Relaxed structures: Cu3AsSe4

In Cu3AsSe4, one As atom in 4 was replaced by Mo or Bi. All runs used one cell of 32 atoms, in which the atoms and the lattice relaxed.

Cu3AsSe4 (I-42m), relaxed in BEEF-vdW (VASP):
{"group": "I-42m", "cell": {"a": 5.682, "c": 11.307}, "sites": [["As", "2b", 0, 0, 0.5], ["Cu", "2a", 0, 0, 0], ["Cu", "4d", 0, 0.5, 0.25], ["Se", "8i", 0.2456, 0.2456, 0.8712]]}

Cu3AsSe4 (I-42m), relaxed in HSE06 (our DFT code):
{"group": "I-42m", "cell": {"a": 5.602, "c": 11.036}, "sites": [["As", "2b", 0, 0, 0.5], ["Cu", "2a", 0, 0, 0], ["Cu", "4d", 0, 0.5, 0.25], ["Se", "8i", 0.2442, 0.2442, 0.3739]]}

Cu3AsSe4 (I-42m), relaxed in HISS (our DFT code):
{"group": "I-42m", "cell": {"a": 5.583, "c": 10.982}, "sites": [["As", "2b", 0, 0, 0.5], ["Cu", "2a", 0, 0, 0], ["Cu", "4d", 0, 0.5, 0.25], ["Se", "8i", 0.2418, 0.2418, 0.3748]]}

Cu3AsSe4 (I-42m), relaxed in rev-vdW-DF2 (CP2K):
{"group": "I-42m", "cell": {"a": 5.659, "c": 11.223}, "sites": [["As", "2b", 0, 0, 0.5], ["Cu", "2a", 0, 0, 0], ["Cu", "4d", 0, 0.5, 0.25], ["Se", "8i", 0.2422, 0.2422, 0.8699]]}

Mo substituting for As in Cu3AsSe4 (I-42m), 1 in 4, relaxed in r2SCAN (our DFT code):
{"group": "I-4m2", "cell": {"a": 7.883, "c": 22.052}, "sites": [["As", "2b", 0, 0, 0.5], ["As", "2c", 0, 0.5, 0.25], ["As", "2d", 0, 0.5, 0.75], ["Cu", "4e", 0, 0, 0.2504], ["Cu", "4f", 0, 0.5, 0.001], ["Cu", "16j", 0.2487, 0.2501, 0.3746], ["Mo", "2a", 0, 0, 0], ["Se", "8i", 0, 0.2432, 0.1857], ["Se", "8i", 0, 0.2466, 0.9379], ["Se", "8i", 0, 0.248, 0.6852], ["Se", "8i", 0, 0.253, 0.4356]]}

Mo substituting for As in Cu3AsSe4 (I-42m), 1 in 4, relaxed in PBEsol (our DFT code):
{"group": "I-4m2", "cell": {"a": 7.828, "c": 21.843}, "sites": [["As", "2b", 0, 0, 0.5], ["As", "2c", 0, 0.5, 0.25], ["As", "2d", 0, 0.5, 0.75], ["Cu", "4e", 0, 0, 0.2507], ["Cu", "4f", 0, 0.5, 0.0006], ["Cu", "16j", 0.249, 0.2503, 0.3748], ["Mo", "2a", 0, 0, 0], ["Se", "8i", 0, 0.2406, 0.1853], ["Se", "8i", 0, 0.2455, 0.6844], ["Se", "8i", 0, 0.248, 0.9376], ["Se", "8i", 0, 0.2558, 0.4351]]}

Mo substituting for As in Cu3AsSe4 (I-42m), 1 in 4, relaxed in BEEF-vdW (VASP):
{"group": "I-4m2", "cell": {"a": 8.054, "c": 22.488}, "sites": [["As", "2b", 0, 0, 0.5], ["As", "2c", 0, 0.5, 0.25], ["As", "2d", 0, 0.5, 0.75], ["Cu", "4e", 0, 0, 0.2507], ["Cu", "4f", 0, 0.5, 0.0018], ["Cu", "16j", 0.2478, 0.2506, 0.3741], ["Mo", "2a", 0, 0, 0], ["Se", "8i", 0, 0.2432, 0.1861], ["Se", "8i", 0, 0.2434, 0.9388], ["Se", "8i", 0, 0.2493, 0.6851], ["Se", "8i", 0, 0.2521, 0.4356]]}

Mo substituting for As in Cu3AsSe4 (I-42m), 1 in 4, relaxed in HSE06 (our DFT code):
{"group": "I-4m2", "cell": {"a": 7.926, "c": 22.117}, "sites": [["As", "2b", 0, 0, 0.5], ["As", "2c", 0, 0.5, 0.25], ["As", "2d", 0, 0.5, 0.75], ["Cu", "4e", 0, 0, 0.2486], ["Cu", "4f", 0, 0.5, 0.0005], ["Cu", "16j", 0.2482, 0.2483, 0.6258], ["Mo", "2a", 0, 0, 0], ["Se", "8i", 0, 0.2421, 0.9384], ["Se", "8i", 0, 0.245, 0.4371], ["Se", "8i", 0, 0.2527, 0.1862], ["Se", "8i", 0, 0.254, 0.6876]]}

Mo substituting for As in Cu3AsSe4 (I-42m), 1 in 4, relaxed in HISS (our DFT code):
{"group": "I-4m2", "cell": {"a": 7.898, "c": 22.019}, "sites": [["As", "2b", 0, 0, 0.5], ["As", "2c", 0, 0.5, 0.25], ["As", "2d", 0, 0.5, 0.75], ["Cu", "4e", 0, 0, 0.248], ["Cu", "4f", 0, 0.5, 0.5001], ["Cu", "16j", 0.2471, 0.2484, 0.6258], ["Mo", "2a", 0, 0, 0], ["Se", "8i", 0, 0.2422, 0.9382], ["Se", "8i", 0, 0.2423, 0.4376], ["Se", "8i", 0, 0.2564, 0.6885], ["Se", "8i", 0, 0.2577, 0.1866]]}

Mo substituting for As in Cu3AsSe4 (I-42m), 1 in 4, relaxed in rev-vdW-DF2 (CP2K):
{"group": "I-4m2", "cell": {"a": 8.007, "c": 22.326}, "sites": [["As", "2b", 0, 0, 0.5], ["As", "2c", 0, 0.5, 0.25], ["As", "2d", 0, 0.5, 0.75], ["Cu", "4e", 0, 0, 0.2519], ["Cu", "4f", 0, 0.5, 0.0014], ["Cu", "16j", 0.2492, 0.2504, 0.1256], ["Mo", "2a", 0, 0, 0], ["Se", "8i", 0, 0.2396, 0.1858], ["Se", "8i", 0, 0.2455, 0.9387], ["Se", "8i", 0, 0.2469, 0.6842], ["Se", "8i", 0, 0.2552, 0.4349]]}

Bi substituting for As in Cu3AsSe4 (I-42m), 1 in 4, relaxed in r2SCAN (our DFT code):
{"group": "I-4m2", "cell": {"a": 7.916, "c": 22.376}, "sites": [["As", "2b", 0, 0, 0.5], ["As", "2c", 0, 0.5, 0.25], ["As", "2d", 0, 0.5, 0.75], ["Bi", "2a", 0, 0, 0], ["Cu", "4e", 0, 0, 0.2444], ["Cu", "4f", 0, 0.5, 0.0006], ["Cu", "16j", 0.2443, 0.2454, 0.6272], ["Se", "8i", 0, 0.2373, 0.6897], ["Se", "8i", 0, 0.2496, 0.1834], ["Se", "8i", 0, 0.2543, 0.4356], ["Se", "8i", 0, 0.2774, 0.9284]]}

Bi substituting for As in Cu3AsSe4 (I-42m), 1 in 4, relaxed in PBEsol (our DFT code):
{"group": "I-4m2", "cell": {"a": 7.863, "c": 22.178}, "sites": [["As", "2b", 0, 0, 0.5], ["As", "2c", 0, 0.5, 0.25], ["As", "2d", 0, 0.5, 0.75], ["Bi", "2a", 0, 0, 0], ["Cu", "4e", 0, 0, 0.2442], ["Cu", "4f", 0, 0.5, 0.0011], ["Cu", "16j", 0.2441, 0.2452, 0.6271], ["Se", "8i", 0, 0.2338, 0.6891], ["Se", "8i", 0, 0.2463, 0.1826], ["Se", "8i", 0, 0.2572, 0.4349], ["Se", "8i", 0, 0.2801, 0.9281]]}

Bi substituting for As in Cu3AsSe4 (I-42m), 1 in 4, relaxed in BEEF-vdW (VASP):
{"group": "I-4m2", "cell": {"a": 8.085, "c": 22.829}, "sites": [["As", "2b", 0, 0, 0.5], ["As", "2c", 0, 0.5, 0.25], ["As", "2d", 0, 0.5, 0.75], ["Bi", "2a", 0, 0, 0], ["Cu", "4e", 0, 0, 0.2449], ["Cu", "4f", 0, 0.5, 0.0007], ["Cu", "16j", 0.2447, 0.2456, 0.627], ["Se", "8i", 0, 0.2381, 0.6895], ["Se", "8i", 0, 0.2493, 0.1837], ["Se", "8i", 0, 0.254, 0.4357], ["Se", "8i", 0, 0.2763, 0.9289]]}

Bi substituting for As in Cu3AsSe4 (I-42m), 1 in 4, relaxed in HSE06 (our DFT code):
{"group": "I-4m2", "cell": {"a": 7.969, "c": 22.307}, "sites": [["As", "2b", 0, 0, 0.5], ["As", "2c", 0, 0.5, 0.25], ["As", "2d", 0, 0.5, 0.75], ["Bi", "2a", 0, 0, 0], ["Cu", "4e", 0, 0, 0.2455], ["Cu", "4f", 0, 0.5, 0.501], ["Cu", "16j", 0.245, 0.245, 0.6271], ["Se", "8i", 0, 0.2444, 0.4373], ["Se", "8i", 0, 0.2508, 0.6905], ["Se", "8i", 0, 0.2595, 0.1857], ["Se", "8i", 0, 0.2662, 0.9298]]}

Bi substituting for As in Cu3AsSe4 (I-42m), 1 in 4, relaxed in HISS (our DFT code):
{"group": "I-4m2", "cell": {"a": 7.942, "c": 22.194}, "sites": [["As", "2b", 0, 0, 0.5], ["As", "2c", 0, 0.5, 0.25], ["As", "2d", 0, 0.5, 0.75], ["Bi", "2a", 0, 0, 0], ["Cu", "4e", 0, 0, 0.2459], ["Cu", "4f", 0, 0.5, 0.5019], ["Cu", "16j", 0.2444, 0.2455, 0.3729], ["Se", "8i", 0, 0.2421, 0.4382], ["Se", "8i", 0, 0.2538, 0.6905], ["Se", "8i", 0, 0.2619, 0.9302], ["Se", "8i", 0, 0.2623, 0.1866]]}

Bi substituting for As in Cu3AsSe4 (I-42m), 1 in 4, relaxed in rev-vdW-DF2 (CP2K):
{"group": "I-4m2", "cell": {"a": 8.045, "c": 22.669}, "sites": [["As", "2b", 0, 0, 0.5], ["As", "2c", 0, 0.5, 0.25], ["As", "2d", 0, 0.5, 0.75], ["Bi", "2a", 0, 0, 0], ["Cu", "4e", 0, 0, 0.2446], ["Cu", "4f", 0, 0.5, 0.0007], ["Cu", "16j", 0.2446, 0.2449, 0.6266], ["Se", "8i", 0, 0.2349, 0.6889], ["Se", "8i", 0, 0.2466, 0.1829], ["Se", "8i", 0, 0.2571, 0.4353], ["Se", "8i", 0, 0.2788, 0.9283]]}
